Relaxed structures: Ga4As3Bi

Shear strain was applied to Ga4As3Bi between [001] and [110]. The strain is the decrease of the right angle between them, in hundredths of a radian. Only the atoms relaxed in the strained cells.

Ga4As3Bi (P-43m), relaxed in PBEsol (GPAW):
{"group": "P-43m", "cell": {"a": 5.85}, "sites": [["As", "3c", 0, 0.5, 0.5], ["Bi", "1a", 0, 0, 0], ["Ga", "4e", 0.2611, 0.2611, 0.2611]]}

Ga4As3Bi (P-43m), relaxed in mBEEF (VASP):
{"group": "P-43m", "cell": {"a": 5.869}, "sites": [["As", "3c", 0, 0.5, 0.5], ["Bi", "1a", 0, 0, 0], ["Ga", "4e", 0.26, 0.26, 0.26]]}

Ga4As3Bi (P-43m), relaxed in HSE06 (VASP):
{"group": "P-43m", "cell": {"a": 5.835}, "sites": [["As", "3c", 0, 0.5, 0.5], ["Bi", "1a", 0, 0, 0], ["Ga", "4e", 0.2609, 0.2609, 0.2609]]}

Ga4As3Bi (P-43m), relaxed in LDA (SIESTA):
{"group": "P-43m", "cell": {"a": 5.817}, "sites": [["As", "3c", 0, 0.5, 0.5], ["Bi", "1a", 0, 0, 0], ["Ga", "4e", 0.2614, 0.2614, 0.2614]]}

Ga4As3Bi (P-43m), +1.5% shear strain between [001] and [110], relaxed in PBEsol (GPAW) (doubtful: the k-mesh, or the interpolation on it, may be too coarse):
{"group": "Cm", "cell": {"a": 8.274, "b": 8.274, "c": 5.851, "beta": 90.86}, "sites": [["As", "2a", 0.4992, 0, 0.9999], ["As", "4b", 0.2496, 0.2496, 0.4999], ["Bi", "2a", 0.4978, 0.5, 0.9997], ["Ga", "2a", 0.2394, 0.5, 0.2622], ["Ga", "2a", 0.2614, 0, 0.2601], ["Ga", "4b", 0.0014, 0.2611, 0.7391]]}

Ga4As3Bi (P-43m), +1.5% shear strain between [001] and [110], relaxed in r2SCAN (VASP) (doubtful: the k-mesh, or the interpolation on it, may be too coarse):
{"group": "Cm", "cell": {"a": 8.259, "b": 8.259, "c": 5.84, "beta": 90.86}, "sites": [["As", "2a", 0.4994, 0, 0], ["As", "4b", 0.2497, 0.2496, 0.4999], ["Bi", "2a", 0.4978, 0.5, 0.9996], ["Ga", "2a", 0.2389, 0.5, 0.2628], ["Ga", "2a", 0.2618, 0, 0.2605], ["Ga", "4b", 0.0014, 0.2616, 0.7386]]}

Ga4As3Bi (P-43m), +1.5% shear strain between [001] and [110], relaxed in HSE06 (VASP) (doubtful: the result may have an error that comes from the set-up or the analysis):
{"group": "Cm", "cell": {"a": 8.257, "b": 8.257, "c": 5.839, "beta": 90.86}, "sites": [["As", "2a", 0.4997, 0, 0.0001], ["As", "4b", 0.2502, 0.2495, 0.5001], ["Bi", "2a", 0.4983, 0.5, 0], ["Ga", "2a", 0.239, 0.5, 0.2621], ["Ga", "2a", 0.2607, 0, 0.2597], ["Ga", "4b", 0.001, 0.2609, 0.739]]}

Ga4As3Bi (P-43m), +1.5% shear strain between [001] and [110], relaxed in LDA (SIESTA) (doubtful: the k-mesh, or the interpolation on it, may be too coarse):
{"group": "Cm", "cell": {"a": 8.227, "b": 8.227, "c": 5.817, "beta": 90.86}, "sites": [["As", "2a", 0.4993, 0, 0], ["As", "4b", 0.2496, 0.2496, 0.4999], ["Bi", "2a", 0.4979, 0.5, 0.9998], ["Ga", "2a", 0.239, 0.5, 0.2624], ["Ga", "2a", 0.2618, 0, 0.2606], ["Ga", "4b", 0.0013, 0.2615, 0.7387]]}

Ga4As3Bi (P-43m), +3% shear strain between [001] and [110], relaxed in PBEsol (GPAW) (doubtful: the k-mesh, or the interpolation on it, may be too coarse):
{"group": "Cm", "cell": {"a": 8.275, "b": 8.274, "c": 5.851, "beta": 91.72}, "sites": [["As", "2a", 0.0014, 0.5, 0.0001], ["As", "4b", 0.2506, 0.2508, 0.5001], ["Bi", "2a", 0.0041, 0, 0.0005], ["Ga", "2a", 0.2384, 0.5, 0.7408], ["Ga", "2a", 0.2603, 0, 0.7368], ["Ga", "4b", 0.4973, 0.2389, 0.2608]]}

Ga4As3Bi (P-43m), +3% shear strain between [001] and [110], relaxed in r2SCAN (VASP) (doubtful: the k-mesh, or the interpolation on it, may be too coarse):
{"group": "Cm", "cell": {"a": 8.26, "b": 8.259, "c": 5.84, "beta": 91.72}, "sites": [["As", "2a", 0.0013, 0.5, 0.9999], ["As", "4b", 0.2505, 0.2507, 0.5001], ["Bi", "2a", 0.004, 0, 0.0007], ["Ga", "2a", 0.2381, 0.5, 0.7403], ["Ga", "2a", 0.2607, 0, 0.7364], ["Ga", "4b", 0.4974, 0.2383, 0.2612]]}

Ga4As3Bi (P-43m), +3% shear strain between [001] and [110], relaxed in HSE06 (VASP) (doubtful: the result may have an error that comes from the set-up or the analysis):
{"group": "Cm", "cell": {"a": 8.258, "b": 8.257, "c": 5.839, "beta": 91.72}, "sites": [["As", "2a", 0.0009, 0.5, 0.9998], ["As", "4b", 0.25, 0.251, 0.4999], ["Bi", "2a", 0.0037, 0, 0.0001], ["Ga", "2a", 0.2392, 0.5, 0.7413], ["Ga", "2a", 0.2608, 0, 0.7368], ["Ga", "4b", 0.4978, 0.239, 0.261]]}

Ga4As3Bi (P-43m), +3% shear strain between [001] and [110], relaxed in LDA (SIESTA) (doubtful: the k-mesh, or the interpolation on it, may be too coarse):
{"group": "Cm", "cell": {"a": 8.228, "b": 8.227, "c": 5.818, "beta": 91.72}, "sites": [["As", "2a", 0.0014, 0.5, 0.0001], ["As", "4b", 0.2506, 0.2507, 0.5001], ["Bi", "2a", 0.004, 0, 0.0005], ["Ga", "2a", 0.2379, 0.5, 0.7402], ["Ga", "2a", 0.2606, 0, 0.7366], ["Ga", "4b", 0.4974, 0.2385, 0.2612]]}

Ga4As3Bi (P-43m), +4.5% shear strain between [001] and [110], relaxed in PBEsol (GPAW) (doubtful: the k-mesh, or the interpolation on it, may be too coarse):
{"group": "Cm", "cell": {"a": 8.276, "b": 8.274, "c": 5.852, "beta": 92.58}, "sites": [["As", "2a", 0.002, 0.5, 0.0001], ["As", "4b", 0.2508, 0.2512, 0.5002], ["Bi", "2a", 0.0061, 0, 0.0009], ["Ga", "2a", 0.2383, 0.5, 0.7418], ["Ga", "2a", 0.2599, 0, 0.7357], ["Ga", "4b", 0.496, 0.2388, 0.2606]]}

Ga4As3Bi (P-43m), +4.5% shear strain between [001] and [110], relaxed in r2SCAN (VASP) (doubtful: the k-mesh, or the interpolation on it, may be too coarse):
{"group": "Cm", "cell": {"a": 8.261, "b": 8.259, "c": 5.841, "beta": 92.58}, "sites": [["As", "2a", 0.0018, 0.5, 0.0001], ["As", "4b", 0.2508, 0.2511, 0.5002], ["Bi", "2a", 0.0058, 0, 0.0008], ["Ga", "2a", 0.2379, 0.5, 0.7411], ["Ga", "2a", 0.2604, 0, 0.7354], ["Ga", "4b", 0.4963, 0.2384, 0.2611]]}

Ga4As3Bi (P-43m), +4.5% shear strain between [001] and [110], relaxed in HSE06 (VASP) (doubtful: the result may have an error that comes from the set-up or the analysis):
{"group": "Cm", "cell": {"a": 8.259, "b": 8.257, "c": 5.84, "beta": 92.58}, "sites": [["As", "2a", 0.0015, 0.5, 0.9997], ["As", "4b", 0.2502, 0.2514, 0.5001], ["Bi", "2a", 0.0057, 0, 0.0008], ["Ga", "2a", 0.239, 0.5, 0.7421], ["Ga", "2a", 0.2604, 0, 0.7355], ["Ga", "4b", 0.4965, 0.2387, 0.2609]]}

Ga4As3Bi (P-43m), +4.5% shear strain between [001] and [110], relaxed in LDA (SIESTA) (doubtful: the k-mesh, or the interpolation on it, may be too coarse):
{"group": "Cm", "cell": {"a": 8.229, "b": 8.227, "c": 5.819, "beta": 92.58}, "sites": [["As", "2a", 0.002, 0.5, 0.0001], ["As", "4b", 0.251, 0.2511, 0.5002], ["Bi", "2a", 0.0058, 0, 0.0008], ["Ga", "2a", 0.2377, 0.5, 0.741], ["Ga", "2a", 0.2601, 0, 0.7356], ["Ga", "4b", 0.4963, 0.2384, 0.261]]}
